Relaxed structures: Mg2Rh4SnGe

One point defect at a time was put into Mg2Rh4SnGe: Ge-on-Mg antisite (14-fold site); O interstitial. The perfect cell has 32 atoms. Its lattice was held, and the atoms relaxed.

A neutral Ge-on-Mg antisite (14-fold site) in Mg2Rh4SnGe (P4/mmm), 32-atom cell, relaxed in r2SCAN:
{"group": "I4/mmm", "cell": {"a": 8.676, "c": 12.49}, "sites": [["Ge", "2b", 0, 0, 0.5], ["Ge", "4d", 0, 0.5, 0.25], ["Ge", "4e", 0, 0, 0.2451], ["Mg", "2a", 0, 0, 0], ["Mg", "4c", 0, 0.5, 0], ["Mg", "8f", 0.25, 0.25, 0.25], ["Rh", "16n", 0, 0.2402, 0.3774], ["Rh", "16n", 0, 0.2524, 0.1361], ["Sn", "8h", 0.2415, 0.2415, 0]]}

A neutral Ge-on-Mg antisite (14-fold site) in Mg2Rh4SnGe (P4/mmm), 32-atom cell, relaxed in PBEsol:
{"group": "I4/mmm", "cell": {"a": 8.593, "c": 12.617}, "sites": [["Ge", "2b", 0, 0, 0.5], ["Ge", "4d", 0, 0.5, 0.25], ["Ge", "4e", 0, 0, 0.2466], ["Mg", "2a", 0, 0, 0], ["Mg", "4c", 0, 0.5, 0], ["Mg", "8f", 0.25, 0.25, 0.25], ["Rh", "16n", 0, 0.2407, 0.3777], ["Rh", "16n", 0, 0.2521, 0.1373], ["Sn", "8h", 0.2404, 0.2404, 0]]}

A neutral O interstitial in Mg2Rh4SnGe (P4/mmm), 32-atom cell, relaxed in r2SCAN:
{"group": "Imm2", "cell": {"a": 8.676, "b": 12.49, "c": 8.676}, "sites": [["Ge", "8e", 0.2475, 0.2538, 0.2531], ["Mg", "4c", 0.2359, 0.5, 0.7531], ["Mg", "4c", 0.2496, 0, 0.7531], ["Mg", "4d", 0, 0.2432, 0.4974], ["Mg", "4d", 0, 0.2432, 0.0087], ["O", "2b", 0, 0.5, 0.753], ["Rh", "4d", 0, 0.1199, 0.7531], ["Rh", "4d", 0, 0.1251, 0.2531], ["Rh", "4d", 0, 0.335, 0.7531], ["Rh", "4d", 0, 0.3647, 0.2531], ["Rh", "8e", 0.2456, 0.3692, 0.0024], ["Rh", "8e", 0.2456, 0.3692, 0.5038], ["Sn", "2a", 0, 0, 0.0037], ["Sn", "2a", 0, 0, 0.5024], ["Sn", "2b", 0, 0.5, 0.0133], ["Sn", "2b", 0, 0.5, 0.4929]]}

A neutral O interstitial in Mg2Rh4SnGe (P4/mmm), 32-atom cell, relaxed in PBEsol:
{"group": "Imm2", "cell": {"a": 8.593, "b": 12.617, "c": 8.593}, "sites": [["Ge", "8e", 0.2473, 0.2535, 0.2531], ["Mg", "4c", 0.237, 0.5, 0.7531], ["Mg", "4c", 0.2497, 0.5, 0.2531], ["Mg", "4d", 0, 0.2425, 0.0082], ["Mg", "4d", 0, 0.2425, 0.4979], ["O", "2b", 0, 0.5, 0.753], ["Rh", "4d", 0, 0.1207, 0.7531], ["Rh", "4d", 0, 0.1245, 0.2531], ["Rh", "4d", 0, 0.3364, 0.7531], ["Rh", "4d", 0, 0.3625, 0.2531], ["Rh", "8e", 0.2451, 0.3687, 0.0023], ["Rh", "8e", 0.2451, 0.3686, 0.5038], ["Sn", "2a", 0, 0, 0.0039], ["Sn", "2a", 0, 0, 0.5023], ["Sn", "2b", 0, 0.5, 0.0159], ["Sn", "2b", 0, 0.5, 0.4902]]}
